Relaxed structures: In2GaAlP4

One point defect at a time was put into In2GaAlP4: Ga-on-Al antisite; Al-on-In antisite (site 2 of 2); Ga-on-In antisite (site 2 of 2). The perfect cell has 32 atoms. Its lattice was held, and the atoms relaxed.

A neutral Ga-on-Al antisite in In2GaAlP4 (R3m), 32-atom cell, relaxed in r2SCAN (VASP):
{"group": "R3m", "cell": {"a": 8.033, "c": 39.473}, "sites": [["Al", "9b", 0.1668, 0.3336, 0.0809], ["Ga", "3a", 0, 0, 0.0023], ["Ga", "3a", 0, 0, 0.7474], ["Ga", "9b", 0.0002, 0.5001, 0.0023], ["In", "3a", 0, 0, 0.2523], ["In", "3a", 0, 0, 0.4972], ["In", "9b", 0, 0.5, 0.4972], ["In", "9b", 0.1667, 0.3334, 0.5856], ["P", "3a", 0, 0, 0.188], ["P", "3a", 0, 0, 0.4324], ["P", "3a", 0, 0, 0.6875], ["P", "3a", 0, 0, 0.9427], ["P", "9b", 0, 0.5, 0.6876], ["P", "9b", 0.1667, 0.3333, 0.5213], ["P", "9b", 0.1667, 0.3334, 0.2761], ["P", "9b", 0.1669, 0.3338, 0.7658]]}

A neutral Ga-on-Al antisite in In2GaAlP4 (R3m), 32-atom cell, relaxed in PBEsol (VASP):
{"group": "R3m", "cell": {"a": 8.012, "c": 39.331}, "sites": [["Al", "9b", 0.0002, 0.5001, 0.2523], ["Ga", "3a", 0, 0, 0.2525], ["Ga", "3a", 0, 0, 0.9977], ["Ga", "9b", 0.1668, 0.3335, 0.331], ["In", "3a", 0, 0, 0.5027], ["In", "3a", 0, 0, 0.7478], ["In", "9b", 0, 0.5, 0.7478], ["In", "9b", 0.1667, 0.3334, 0.8361], ["P", "3a", 0, 0, 0.0573], ["P", "3a", 0, 0, 0.3126], ["P", "3a", 0, 0, 0.5675], ["P", "3a", 0, 0, 0.8121], ["P", "9b", 0, 0.5, 0.8121], ["P", "9b", 0.0002, 0.5001, 0.0573], ["P", "9b", 0.1667, 0.3334, 0.6459], ["P", "9b", 0.1668, 0.3336, 0.9008]]}

A neutral Al-on-In antisite (site 2 of 2) in In2GaAlP4 (R3m), 32-atom cell, relaxed in r2SCAN (VASP):
{"group": "R3m", "cell": {"a": 8.033, "c": 39.473}, "sites": [["Al", "3a", 0, 0, 0.4977], ["Al", "3a", 0, 0, 0.7477], ["Al", "9b", 0.1677, 0.3355, 0.0817], ["Ga", "3a", 0, 0, 0.0023], ["Ga", "9b", 0.1667, 0.3335, 0.3356], ["In", "3a", 0, 0, 0.2525], ["In", "9b", 0.0003, 0.5002, 0.4973], ["In", "9b", 0.0019, 0.501, 0.2513], ["P", "3a", 0, 0, 0.1881], ["P", "3a", 0, 0, 0.4362], ["P", "3a", 0, 0, 0.6877], ["P", "3a", 0, 0, 0.9418], ["P", "9b", 0.0001, 0.5, 0.4324], ["P", "9b", 0.0158, 0.5079, 0.1863], ["P", "9b", 0.167, 0.334, 0.2759], ["P", "9b", 0.1673, 0.3345, 0.0214]]}

A neutral Al-on-In antisite (site 2 of 2) in In2GaAlP4 (R3m), 32-atom cell, relaxed in PBEsol (VASP):
{"group": "R3m", "cell": {"a": 8.012, "c": 39.331}, "sites": [["Al", "3a", 0, 0, 0.2522], ["Al", "3a", 0, 0, 0.5022], ["Al", "9b", 0.0022, 0.5011, 0.2516], ["Ga", "3a", 0, 0, 0.9977], ["Ga", "9b", 0.0001, 0.5001, 0.9977], ["In", "3a", 0, 0, 0.7476], ["In", "9b", 0.1669, 0.3337, 0.836], ["In", "9b", 0.1676, 0.3351, 0.0821], ["P", "3a", 0, 0, 0.0582], ["P", "3a", 0, 0, 0.3125], ["P", "3a", 0, 0, 0.5638], ["P", "3a", 0, 0, 0.8119], ["P", "9b", 0.0007, 0.5003, 0.0575], ["P", "9b", 0.0011, 0.5005, 0.3122], ["P", "9b", 0.1667, 0.3334, 0.9008], ["P", "9b", 0.1742, 0.3484, 0.1469]]}

A neutral Ga-on-In antisite (site 2 of 2) in In2GaAlP4 (R3m), 32-atom cell, relaxed in r2SCAN (VASP):
{"group": "R3m", "cell": {"a": 8.033, "c": 39.473}, "sites": [["Al", "3a", 0, 0, 0.7477], ["Al", "9b", 0.1677, 0.3354, 0.0817], ["Ga", "3a", 0, 0, 0.0022], ["Ga", "3a", 0, 0, 0.4977], ["Ga", "9b", 0.1667, 0.3335, 0.3357], ["In", "3a", 0, 0, 0.2525], ["In", "9b", 0.0001, 0.5001, 0.4973], ["In", "9b", 0.0022, 0.5011, 0.2513], ["P", "3a", 0, 0, 0.1881], ["P", "3a", 0, 0, 0.4361], ["P", "3a", 0, 0, 0.6877], ["P", "3a", 0, 0, 0.9417], ["P", "9b", 0.0001, 0.5, 0.4324], ["P", "9b", 0.0153, 0.5077, 0.1863], ["P", "9b", 0.167, 0.3339, 0.276], ["P", "9b", 0.1673, 0.3346, 0.0214]]}

A neutral Ga-on-In antisite (site 2 of 2) in In2GaAlP4 (R3m), 32-atom cell, relaxed in PBEsol (VASP):
{"group": "R3m", "cell": {"a": 8.012, "c": 39.331}, "sites": [["Al", "3a", 0, 0, 0.2522], ["Al", "9b", 0.0023, 0.5011, 0.2515], ["Ga", "3a", 0, 0, 0.5023], ["Ga", "3a", 0, 0, 0.9977], ["Ga", "9b", 0.0001, 0.5001, 0.9976], ["In", "3a", 0, 0, 0.7476], ["In", "9b", 0.1668, 0.3336, 0.836], ["In", "9b", 0.1677, 0.3355, 0.0821], ["P", "3a", 0, 0, 0.0583], ["P", "3a", 0, 0, 0.3124], ["P", "3a", 0, 0, 0.5638], ["P", "3a", 0, 0, 0.8119], ["P", "9b", 0.0007, 0.5003, 0.0574], ["P", "9b", 0.0012, 0.5006, 0.3121], ["P", "9b", 0.1667, 0.3334, 0.9008], ["P", "9b", 0.1743, 0.3486, 0.147]]}
